Computed properties of Hg5S2SeTe2 (I-4m2)

This crystal was built from Zn5S2SeTe2 (I-4m2; itself made from Zn5S4Se by substitution) by replacing Zn by Hg.

Structure relaxed by r2SCAN in our DFT code. Relaxed separately: PBEsol (our DFT code).

Computing times, on virtual CPUs of a shared AMD EPYC server
Method | k-points | One run
r2SCAN (our DFT code) | 6×6×6 | 2.2 min on 1 CPU
PBEsol (our DFT code) | 6×6×6 | 84 s on 1 CPU
HLE17 (VASP) | 6×6×6 | not given
HSE06 (our DFT code) | 4×4×4 | 92 s on 4 CPUs
One run is the wall time to compute the 10-atom cell from scratch, at fixed geometry with those k-points, plus any analysis of its bands, orbitals and charges, which differs between methods. Semilocal runs correct the energies, forces and stresses of HSE06 (our DFT code) for a coarse k-mesh, and a single run's time leaves them out.

The formation energy's elemental references include the S8 molecule. For the thermal conductivity, force constants were fitted to randomly displaced supercells, with k-meshes of their own, for the phonons' Boltzmann equation with three-phonon, four-phonon and isotope scattering. The crystal is perfect, ordered and at its 0 K volume, and conduction and scattering by electrons are left out. With PBEsol, half of about 90 measured crystals came within a fifth and nine in ten within a factor of 1.7, not counting the softest and most anharmonic, for which no value is given. Heat that tunnels between modes is added, by Wigner's formula. Where a gap was too narrow for Born charges, long-range dipole forces are left out, which in tests changed a value by up to about 10%. Where vibrations are sensitive to thermal motion, as here, PBEsol has typically come out a sixth too low. A random alloy can conduct several times less than an ordered one, and tens of times less if its masses differ widely.

Property | r2SCAN | PBEsol
Formation energy (eV/atom) | −0.200 | −0.159
Volume per atom (Å³) | 30.33 | 29.52
Mean lattice thermal conductivity at 300 K (W/(m K)) | n/a | 0.50
Bulk modulus (GPa) | n/a | 50

It has no band gap in r2SCAN. It has none in HSE06 either.

At 0 K, r2SCAN finds no imaginary vibration at the zone centre, though the machine-learned potential PET-OMat-S+D3(BJ) finds a vibration that is very soft or unstable.

data_Hg5S2SeTe2
_symmetry_space_group_name_H-M 'I-4m2'
_symmetry_Int_Tables_number 119
_cell_length_a 4.439
_cell_length_b 4.439
_cell_length_c 30.787
_cell_angle_alpha 90
_cell_angle_beta 90
_cell_angle_gamma 90
loop_
_atom_site_label
_atom_site_fract_x
_atom_site_fract_y
_atom_site_fract_z
S1 0.5 0 0.1572
Hg1 0 0 0.2987
Hg2 0 0 0.1126
Hg3 0 0 0.5
Se1 0 0.5 0.25
Te1 0 0.5 0.0563